Trigonal Sb2O2Te from first principles

The starting structure is that of Sb2Se2Te (R3m), with Se replaced by O.

rev-vdW-DF2: plane-wave DFT (VASP), gave the structure
HSE06@PBE: hybrid DFT (GPAW), at the rev-vdW-DF2 geometry
TASK: meta-GGA DFT (GPAW), at the rev-vdW-DF2 geometry

Computing times, on virtual CPUs of a shared server
Method | k-points | One run
rev-vdW-DF2 (VASP) | 8×8×8 | not given
TASK (GPAW) | 8×8×8 | 22 min on 2 CPUs
HSE06@PBE (GPAW) | 4×4×4 | 16 min on 2 CPUs
One run is the wall time to compute the 5-atom cell from scratch, at fixed geometry with those k-points, plus any analysis of its bands, orbitals and charges, which differs between methods.

A machine-learned potential finds that this structure, once disturbed, distorts and gains at least 257 meV per atom. Spin-orbit coupling is left out of the properties listed below, though the crystal holds Te. In rev-vdW-DF2, the conduction edge lies off the points of symmetry and was only roughly located, which at times puts the electron mass 10% or more off.

data_Sb2O2Te
_symmetry_space_group_name_H-M 'R3m'
_symmetry_Int_Tables_number 160
_cell_length_a 3.75
_cell_length_b 3.75
_cell_length_c 24.801
_cell_angle_alpha 90
_cell_angle_beta 90
_cell_angle_gamma 120
loop_
_atom_site_label
_atom_site_fract_x
_atom_site_fract_y
_atom_site_fract_z
O1 0 0 0.0003
O2 0 0 0.7562
Sb1 0 0 0.3959
Sb2 0 0 0.6149
Te1 0 0 0.2036

Property | Method and value
Band gap (eV) | rev-vdW-DF2 gives 0.31, HSE06@PBE gives 0.65, TASK gives 0.82
Formation energy (eV/atom) | rev-vdW-DF2 gives −0.649
Volume per atom (Å³) | rev-vdW-DF2 gives 20.14
Harmonic-mean electron mass (m_e) | rev-vdW-DF2 gives 0.335

In rev-vdW-DF2 the gap is indirect; the valence edge is mainly Te p and Sb p; the conduction edge is mainly Sb p and O p.